Relaxed structures: La2ScAlO6

Biaxial strain was applied to La2ScAlO6 in the (001) plane. Positive strain is tensile. The atoms and the rest of the lattice relaxed, so that the only stress is the imposed one.

La2ScAlO6 (I4/m), -0.8% biaxial strain in the (001) plane, relaxed in PBEsol (VASP):
{"group": "I4/m", "cell": {"a": 5.45, "c": 7.894}, "sites": [["Al", "2a", 0, 0, 0], ["La", "4d", 0, 0.5, 0.25], ["O", "4e", 0, 0, 0.2403], ["O", "8h", 0.182, 0.2971, 0], ["Sc", "2b", 0, 0, 0.5]]}

La2ScAlO6 (I4/m), -0.8% biaxial strain in the (001) plane, relaxed in r2SCAN (VASP):
{"group": "I4/m", "cell": {"a": 5.48, "c": 7.926}, "sites": [["Al", "2a", 0, 0, 0], ["La", "4d", 0, 0.5, 0.25], ["O", "4e", 0, 0, 0.2397], ["O", "8h", 0.1837, 0.2941, 0], ["Sc", "2b", 0, 0, 0.5]]}

La2ScAlO6 (I4/m), +0.8% biaxial strain in the (001) plane, relaxed in PBEsol (VASP):
{"group": "I4/m", "cell": {"a": 5.538, "c": 7.813}, "sites": [["Al", "2a", 0, 0, 0], ["La", "4d", 0, 0.5, 0.25], ["O", "4e", 0, 0, 0.2396], ["O", "8h", 0.183, 0.2972, 0], ["Sc", "2b", 0, 0, 0.5]]}

La2ScAlO6 (I4/m), +0.8% biaxial strain in the (001) plane, relaxed in r2SCAN (VASP):
{"group": "I4/m", "cell": {"a": 5.568, "c": 7.843}, "sites": [["Al", "2a", 0, 0, 0], ["La", "4d", 0, 0.5, 0.25], ["O", "4e", 0, 0, 0.2389], ["O", "8h", 0.1846, 0.2942, 0], ["Sc", "2b", 0, 0, 0.5]]}

La2ScAlO6 (I4/m), +1.6% biaxial strain in the (001) plane, relaxed in PBEsol (VASP):
{"group": "I4/m", "cell": {"a": 5.582, "c": 7.776}, "sites": [["Al", "2a", 0, 0, 0], ["La", "4d", 0, 0.5, 0.25], ["O", "4e", 0, 0, 0.2393], ["O", "8h", 0.1832, 0.2975, 0], ["Sc", "2b", 0, 0, 0.5]]}

La2ScAlO6 (I4/m), +1.6% biaxial strain in the (001) plane, relaxed in r2SCAN (VASP):
{"group": "I4/m", "cell": {"a": 5.612, "c": 7.806}, "sites": [["Al", "2a", 0, 0, 0], ["La", "4d", 0, 0.5, 0.25], ["O", "4e", 0, 0, 0.2386], ["O", "8h", 0.1848, 0.2945, 0], ["Sc", "2b", 0, 0, 0.5]]}

La2ScAlO6 (I4/m), +1.6% biaxial strain in the (001) plane, other dimensions held, relaxed in PBEsol (VASP):
{"group": "I4/m", "cell": {"a": 5.582, "c": 7.852}, "sites": [["Al", "2a", 0, 0, 0], ["La", "4d", 0, 0.5, 0.25], ["O", "4e", 0, 0, 0.2395], ["O", "8h", 0.1823, 0.2982, 0], ["Sc", "2b", 0, 0, 0.5]]}

La2ScAlO6 (I4/m), +1.6% biaxial strain in the (001) plane, other dimensions held, relaxed in r2SCAN (VASP):
{"group": "I4/m", "cell": {"a": 5.612, "c": 7.884}, "sites": [["Al", "2a", 0, 0, 0], ["La", "4d", 0, 0.5, 0.25], ["O", "4e", 0, 0, 0.2388], ["O", "8h", 0.1843, 0.2948, 0], ["Sc", "2b", 0, 0, 0.5]]}
